Relaxed structures: SiO2

One point defect at a time was put into SiO2: O vacancy (site 1 of 2); O vacancy (site 2 of 2); Si vacancy (site 1 of 2). The perfect cell has 24 atoms. Its lattice was held, and the atoms relaxed.

SiO2 (P213), relaxed in r2SCAN (VASP):
{"group": "P2_13", "cell": {"a": 7.098}, "sites": [["O", "4a", 0.1517, 0.1517, 0.1517], ["O", "12b", 0.0414, 0.6392, 0.6625], ["Si", "4a", 0.0215, 0.0215, 0.0215], ["Si", "4a", 0.2177, 0.7177, 0.7823]]}

A neutral O vacancy (site 1 of 2) in SiO2 (P213), 24-atom cell, relaxed in r2SCAN (VASP) (doubtful):
23
Lattice="7.0982 0 0 0 7.0982 0 0 0 7.0982" pbc="T T T"
Si 0.193 7.091 0.1
O 4.493 4.771 0.43
O 1.381 0.73 0.895
O 2.952 2.787 1.195
O 6.175 6.608 1.175
Si 5.109 5.512 1.72
Si 1.823 1.883 1.923
O 0.5 2.69 2.388
O 3.911 6.3 2.451
O 5.689 4.412 2.768
O 2.47 1.251 3.258
Si 6.763 3.468 3.555
Si 3.482 0.086 3.725
O 4.815 0.761 4.336
O 0.706 4.502 4.251
O 2.703 6.243 4.778
Si 5.701 1.855 5.154
Si 1.694 5.123 5.357
O 6.778 1.002 6.034
O 2.548 3.9 5.955
O 4.722 2.53 6.259
O 0.787 5.758 6.523
Si 3.674 3.48 7.022

A neutral O vacancy (site 1 of 2) in SiO2 (P213), 24-atom cell, relaxed in PBE (VASP):
23
Lattice="7.2363 0 0 0 7.2363 0 0 0 7.2363" pbc="T T T"
Si 0.142 0.027 0.084
O 4.612 4.788 0.522
O 1.347 0.752 0.894
O 2.989 2.789 1.177
O 6.309 6.678 1.177
Si 5.27 5.568 1.782
Si 1.862 1.883 1.937
O 0.561 2.699 2.494
O 4.082 6.368 2.546
O 5.898 4.48 2.834
O 2.569 1.207 3.233
Si 6.948 3.51 3.65
Si 3.586 0.063 3.776
O 4.893 0.789 4.429
O 0.773 4.535 4.361
O 2.756 6.368 4.825
Si 5.756 1.921 5.255
Si 1.721 5.276 5.452
O 6.796 1.099 6.229
O 2.562 4.11 6.187
O 4.713 2.651 6.281
O 0.745 5.989 6.528
Si 3.717 3.567 7.177

A neutral O vacancy (site 2 of 2) in SiO2 (P213), 24-atom cell, relaxed in r2SCAN (VASP) (doubtful):
{"group": "R3", "cell": {"a": 10.038, "c": 12.294}, "sites": [["O", "9b", 0.0029, 0.7915, 0.6043], ["O", "9b", 0.0399, 0.3693, 0.2779], ["O", "9b", 0.0404, 0.8739, 0.2924], ["O", "9b", 0.17, 0.1191, 0.9891], ["O", "9b", 0.1867, 0.8059, 0.4532], ["Si", "3a", 0, 0, 0.039], ["Si", "3a", 0, 0, 0.2415], ["Si", "9b", 0.168, 0.8269, 0.3252], ["Si", "9b", 0.172, 0.3477, 0.5819]]}

A neutral O vacancy (site 2 of 2) in SiO2 (P213), 24-atom cell, relaxed in PBE (VASP):
{"group": "R3", "cell": {"a": 10.234, "c": 12.534}, "sites": [["O", "9b", 0.0015, 0.788, 0.6132], ["O", "9b", 0.0437, 0.3748, 0.2832], ["O", "9b", 0.0462, 0.8796, 0.2842], ["O", "9b", 0.1688, 0.1163, 0.9826], ["O", "9b", 0.1766, 0.8162, 0.4551], ["Si", "3a", 0, 0, 0.0318], ["Si", "3a", 0, 0, 0.234], ["Si", "9b", 0.1666, 0.8304, 0.3268], ["Si", "9b", 0.1703, 0.3426, 0.5838]]}

A neutral Si vacancy (site 1 of 2) in SiO2 (P213), 24-atom cell, spin-polarized, relaxed in r2SCAN (VASP):
{"group": "R3", "cell": {"a": 10.038, "c": 12.294}, "sites": [["O", "3a", 0, 0, 0.8686], ["O", "9b", 0.0437, 0.513, 0.8812], ["O", "9b", 0.0522, 0.2649, 0.4194], ["O", "9b", 0.101, 0.7211, 0.0273], ["O", "9b", 0.1582, 0.4683, 0.6938], ["O", "9b", 0.1605, 0.1395, 0.6897], ["Si", "3a", 0, 0, 0.7351], ["Si", "9b", 0.0088, 0.4618, 0.7561], ["Si", "9b", 0.0089, 0.5397, 0.0041]]}

A neutral Si vacancy (site 1 of 2) in SiO2 (P213), 24-atom cell, spin-polarized, relaxed in PBE (VASP):
{"group": "R3", "cell": {"a": 10.234, "c": 12.534}, "sites": [["O", "3a", 0, 0, 0.8832], ["O", "9b", 0.0177, 0.5057, 0.8772], ["O", "9b", 0.0453, 0.2538, 0.4078], ["O", "9b", 0.0943, 0.7149, 0.0209], ["O", "9b", 0.1563, 0.4772, 0.6979], ["O", "9b", 0.1613, 0.1327, 0.7046], ["Si", "3a", 0, 0, 0.7504], ["Si", "9b", 0.0029, 0.5344, 0.0021], ["Si", "9b", 0.003, 0.4665, 0.7511]]}
